Relaxed structures: InGaSb2

In InGaSb2, every Sb atom was replaced by As or Bi. Each began in the structure of InGaSb2, and the atoms and the lattice relaxed within its symmetry.

InGaSb2 (P3m1), relaxed in r2SCAN (our DFT code):
{"group": "P3m1", "cell": {"a": 4.491, "c": 22.034}, "sites": [["Ga", "1a", 0, 0, 0.4917], ["Ga", "1b", "1/3", "2/3", 0.1755], ["Ga", "1c", "2/3", "1/3", 0.3333], ["In", "1a", 0, 0, 0.0079], ["In", "1b", "1/3", "2/3", 0.6574], ["In", "1c", "2/3", "1/3", 0.8326], ["Sb", "1a", 0, 0, 0.3709], ["Sb", "1a", 0, 0, 0.8798], ["Sb", "1b", "1/3", "2/3", 0.0548], ["Sb", "1b", "1/3", "2/3", 0.5289], ["Sb", "1c", "2/3", "1/3", 0.2126], ["Sb", "1c", "2/3", "1/3", 0.7046]]}

InGaSb2 (P3m1), relaxed in PBEsol (our DFT code):
{"group": "P3m1", "cell": {"a": 4.475, "c": 21.882}, "sites": [["Ga", "1a", 0, 0, 0.4913], ["Ga", "1b", "1/3", "2/3", 0.1766], ["Ga", "1c", "2/3", "1/3", 0.3343], ["In", "1a", 0, 0, 0.0082], ["In", "1b", "1/3", "2/3", 0.6566], ["In", "1c", "2/3", "1/3", 0.8324], ["Sb", "1a", 0, 0, 0.3702], ["Sb", "1a", 0, 0, 0.8798], ["Sb", "1b", "1/3", "2/3", 0.0553], ["Sb", "1b", "1/3", "2/3", 0.5281], ["Sb", "1c", "2/3", "1/3", 0.213], ["Sb", "1c", "2/3", "1/3", 0.7043]]}

InGaSb2 (P3m1), relaxed in LDA (CP2K):
{"group": "P3m1", "cell": {"a": 4.436, "c": 21.696}, "sites": [["Ga", "1a", 0, 0, 0.4913], ["Ga", "1b", "1/3", "2/3", 0.1765], ["Ga", "1c", "2/3", "1/3", 0.3343], ["In", "1a", 0, 0, 0.0081], ["In", "1b", "1/3", "2/3", 0.6567], ["In", "1c", "2/3", "1/3", 0.8324], ["Sb", "1a", 0, 0, 0.3703], ["Sb", "1a", 0, 0, 0.8797], ["Sb", "1b", "1/3", "2/3", 0.0552], ["Sb", "1b", "1/3", "2/3", 0.5282], ["Sb", "1c", "2/3", "1/3", 0.213], ["Sb", "1c", "2/3", "1/3", 0.7042]]}

InGaAs2 (P3m1), relaxed in r2SCAN (our DFT code):
{"group": "P3m1", "cell": {"a": 4.163, "c": 20.465}, "sites": [["As", "1a", 0, 0, 0.3703], ["As", "1a", 0, 0, 0.8805], ["As", "1b", "1/3", "2/3", 0.0562], ["As", "1b", "1/3", "2/3", 0.5277], ["As", "1c", "2/3", "1/3", 0.2129], ["As", "1c", "2/3", "1/3", 0.7045], ["Ga", "1a", 0, 0, 0.4904], ["Ga", "1b", "1/3", "2/3", 0.1758], ["Ga", "1c", "2/3", "1/3", 0.3331], ["In", "1a", 0, 0, 0.0089], ["In", "1b", "1/3", "2/3", 0.6568], ["In", "1c", "2/3", "1/3", 0.8329]]}

InGaAs2 (P3m1), relaxed in PBEsol (our DFT code):
{"group": "P3m1", "cell": {"a": 4.154, "c": 20.43}, "sites": [["As", "1a", 0, 0, 0.3704], ["As", "1a", 0, 0, 0.8805], ["As", "1b", "1/3", "2/3", 0.0562], ["As", "1b", "1/3", "2/3", 0.5276], ["As", "1c", "2/3", "1/3", 0.213], ["As", "1c", "2/3", "1/3", 0.7045], ["Ga", "1a", 0, 0, 0.4906], ["Ga", "1b", "1/3", "2/3", 0.1761], ["Ga", "1c", "2/3", "1/3", 0.3333], ["In", "1a", 0, 0, 0.0087], ["In", "1b", "1/3", "2/3", 0.6564], ["In", "1c", "2/3", "1/3", 0.8326]]}

InGaAs2 (P3m1), relaxed in LDA (CP2K):
{"group": "P3m1", "cell": {"a": 4.126, "c": 20.296}, "sites": [["As", "1a", 0, 0, 0.3704], ["As", "1a", 0, 0, 0.8805], ["As", "1b", "1/3", "2/3", 0.0563], ["As", "1b", "1/3", "2/3", 0.5276], ["As", "1c", "2/3", "1/3", 0.213], ["As", "1c", "2/3", "1/3", 0.7044], ["Ga", "1a", 0, 0, 0.4907], ["Ga", "1b", "1/3", "2/3", 0.1762], ["Ga", "1c", "2/3", "1/3", 0.3333], ["In", "1a", 0, 0, 0.0087], ["In", "1b", "1/3", "2/3", 0.6564], ["In", "1c", "2/3", "1/3", 0.8326]]}

InGaBi2 (P3m1), relaxed in r2SCAN (our DFT code):
{"group": "P3m1", "cell": {"a": 4.649, "c": 22.64}, "sites": [["Bi", "1a", 0, 0, 0.3705], ["Bi", "1a", 0, 0, 0.8794], ["Bi", "1b", "1/3", "2/3", 0.0546], ["Bi", "1b", "1/3", "2/3", 0.5282], ["Bi", "1c", "2/3", "1/3", 0.2123], ["Bi", "1c", "2/3", "1/3", 0.7042], ["Ga", "1a", 0, 0, 0.4923], ["Ga", "1b", "1/3", "2/3", 0.1764], ["Ga", "1c", "2/3", "1/3", 0.3343], ["In", "1a", 0, 0, 0.0081], ["In", "1b", "1/3", "2/3", 0.6571], ["In", "1c", "2/3", "1/3", 0.8326]]}

InGaBi2 (P3m1), relaxed in PBEsol (our DFT code):
{"group": "P3m1", "cell": {"a": 4.617, "c": 22.661}, "sites": [["Bi", "1a", 0, 0, 0.3707], ["Bi", "1a", 0, 0, 0.8797], ["Bi", "1b", "1/3", "2/3", 0.0555], ["Bi", "1b", "1/3", "2/3", 0.5279], ["Bi", "1c", "2/3", "1/3", 0.2129], ["Bi", "1c", "2/3", "1/3", 0.7044], ["Ga", "1a", 0, 0, 0.4921], ["Ga", "1b", "1/3", "2/3", 0.1769], ["Ga", "1c", "2/3", "1/3", 0.3345], ["In", "1a", 0, 0, 0.0076], ["In", "1b", "1/3", "2/3", 0.6558], ["In", "1c", "2/3", "1/3", 0.8321]]}

InGaBi2 (P3m1), relaxed in LDA (CP2K):
{"group": "P3m1", "cell": {"a": 4.573, "c": 22.245}, "sites": [["Bi", "1a", 0, 0, 0.3705], ["Bi", "1a", 0, 0, 0.8793], ["Bi", "1b", "1/3", "2/3", 0.0544], ["Bi", "1b", "1/3", "2/3", 0.5283], ["Bi", "1c", "2/3", "1/3", 0.2122], ["Bi", "1c", "2/3", "1/3", 0.7041], ["Ga", "1a", 0, 0, 0.4925], ["Ga", "1b", "1/3", "2/3", 0.1765], ["Ga", "1c", "2/3", "1/3", 0.3344], ["In", "1a", 0, 0, 0.008], ["In", "1b", "1/3", "2/3", 0.6571], ["In", "1c", "2/3", "1/3", 0.8326]]}

InGaBi2 (P3m1), held on the lattice of InGaSb2, relaxed in r2SCAN (our DFT code):
{"group": "P3m1", "cell": {"a": 4.491, "c": 22.038}, "sites": [["Bi", "1a", 0, 0, 0.3702], ["Bi", "1a", 0, 0, 0.8801], ["Bi", "1b", "1/3", "2/3", 0.056], ["Bi", "1b", "1/3", "2/3", 0.5272], ["Bi", "1c", "2/3", "1/3", 0.213], ["Bi", "1c", "2/3", "1/3", 0.7041], ["Ga", "1a", 0, 0, 0.4917], ["Ga", "1b", "1/3", "2/3", 0.1775], ["Ga", "1c", "2/3", "1/3", 0.3347], ["In", "1a", 0, 0, 0.0081], ["In", "1b", "1/3", "2/3", 0.6556], ["In", "1c", "2/3", "1/3", 0.8318]]}

InGaBi2 (P3m1), held on the lattice of InGaSb2, relaxed in PBEsol (our DFT code):
{"group": "P3m1", "cell": {"a": 4.475, "c": 21.882}, "sites": [["Bi", "1a", 0, 0, 0.3701], ["Bi", "1a", 0, 0, 0.88], ["Bi", "1b", "1/3", "2/3", 0.056], ["Bi", "1b", "1/3", "2/3", 0.5269], ["Bi", "1c", "2/3", "1/3", 0.2127], ["Bi", "1c", "2/3", "1/3", 0.7038], ["Ga", "1a", 0, 0, 0.4921], ["Ga", "1b", "1/3", "2/3", 0.1779], ["Ga", "1c", "2/3", "1/3", 0.3348], ["In", "1a", 0, 0, 0.0082], ["In", "1b", "1/3", "2/3", 0.6555], ["In", "1c", "2/3", "1/3", 0.8318]]}

InGaBi2 (P3m1), held on the lattice of InGaSb2, relaxed in LDA (CP2K):
{"group": "P3m1", "cell": {"a": 4.437, "c": 21.693}, "sites": [["Bi", "1a", 0, 0, 0.3702], ["Bi", "1a", 0, 0, 0.8799], ["Bi", "1b", "1/3", "2/3", 0.0557], ["Bi", "1b", "1/3", "2/3", 0.5273], ["Bi", "1c", "2/3", "1/3", 0.2127], ["Bi", "1c", "2/3", "1/3", 0.7039], ["Ga", "1a", 0, 0, 0.4921], ["Ga", "1b", "1/3", "2/3", 0.1775], ["Ga", "1c", "2/3", "1/3", 0.3347], ["In", "1a", 0, 0, 0.0081], ["In", "1b", "1/3", "2/3", 0.6559], ["In", "1c", "2/3", "1/3", 0.832]]}
